Relaxed structures: Si3CGe2

Hydrostatic pressure was applied to Si3CGe2. The atoms and the lattice relaxed at each pressure.

Si3CGe2 (P3m1), at 2 GPa, relaxed in PBEsol (GPAW):
{"group": "P3m1", "cell": {"a": 3.613, "c": 9.074}, "sites": [["C", "1a", 0, 0, 0.0868], ["Ge", "1b", "1/3", "2/3", 0.7692], ["Ge", "1c", "2/3", "1/3", 0.4039], ["Si", "1a", 0, 0, 0.296], ["Si", "1b", "1/3", "2/3", 0.0306], ["Si", "1c", "2/3", "1/3", 0.6635]]}

Si3CGe2 (P3m1), at 4 GPa, relaxed in PBEsol (GPAW):
{"group": "P3m1", "cell": {"a": 3.586, "c": 9.04}, "sites": [["C", "1a", 0, 0, 0.0861], ["Ge", "1b", "1/3", "2/3", 0.7701], ["Ge", "1c", "2/3", "1/3", 0.4044], ["Si", "1a", 0, 0, 0.2954], ["Si", "1b", "1/3", "2/3", 0.0308], ["Si", "1c", "2/3", "1/3", 0.6632]]}

Si3CGe2 (P3m1), at 8 GPa, relaxed in PBEsol (GPAW):
{"group": "P3m1", "cell": {"a": 3.53, "c": 8.993}, "sites": [["C", "1a", 0, 0, 0.0847], ["Ge", "1b", "1/3", "2/3", 0.7721], ["Ge", "1c", "2/3", "1/3", 0.4055], ["Si", "1a", 0, 0, 0.2939], ["Si", "1b", "1/3", "2/3", 0.0314], ["Si", "1c", "2/3", "1/3", 0.6623]]}
